MnFe4B2Ge (I4/mcm)

The starting structure is that of MnFe4B2Si (I4/mcm), with Si replaced by Ge.

VASP relaxed the atoms and the lattice in PBE, with PBE PAW potentials (B, Mn_pv, Fe_pv, Ge_d), a 520 eV cutoff, Gaussian smearing of 0.1 eV and 7×7×7 k-points along the computed cell's own vectors. The spins are collinear and spin–orbit coupling is left out, so no moment has an orbital part. An atom's moment is the part within a sphere round it, so the atoms' moments needn't add up to the cell's. In a test, such moments on V to Ni lay typically 0.2 to 0.4 μB from measured ordered moments. In a test, a search of spin orders like the one below ended with antiparallel spins for three in four known antiferromagnets, and with parallel ones for seven in eight ferromagnets.

Computing times, on virtual CPUs of a shared server
Method | k-points | Work | Runs | Total CPU time
PBE (VASP) | 7×7×7 | 1 cell of 16 atoms, relaxed | 4 | 29 h
A total includes any relaxation, mostly from another method's geometry, and further runs for band edges, spin states, other properties or references, whose cells and meshes can differ.

The PBE formation energy is against the pure elements, each relaxed by the same method, and has no fitted corrections. In a test on known compounds, such values lay typically 0.05 eV per atom from measured enthalpies, and over 0.18 in one case of ten. It doesn't show whether the crystal is stable against other compounds.

Property | Method and value
Net spin moment of the 16-atom cell | PBE gives 17.43 μB
Formation energy | PBE gives −0.252 eV/atom
Volume | PBE gives 10.22 Å³ per atom

In PBE the state given has parallel spins, and no gap or one of under 0.1 eV. Its spins started with sizes of 4 μB on Mn and 3 μB on Fe. The crystal was first relaxed from a start with parallel spins, and one other pattern of signs was then tried at that geometry. The first state is the one given. The other had antiparallel spins that don't cancel, with a net moment of 3.80 μB for this cell, and lay 74 meV per atom of Fe or Mn above it. An order that wasn't tried may lie lower. The relaxation kept the symmetry of the atoms and their starting spins. Any distortions of under 0.02 Å were then averaged out.

The crystal is tetragonal, I4/mcm (No. 140), with a = 5.563 Å, c = 10.564 Å. These and the sites are of the conventional cell, and the computed one has 16 atoms.

Element | Site | Position | Spin moment in PBE (μB)
B | 8h | 0.1197, 0.3803, 0 | −0.12
Mn | 4c | 0, 0, 0 | 2.19
Fe | 16l | 0.3328, 0.1672, 0.1314 | 1.75
Ge | 4a | 0, 0, 1/4 | −0.10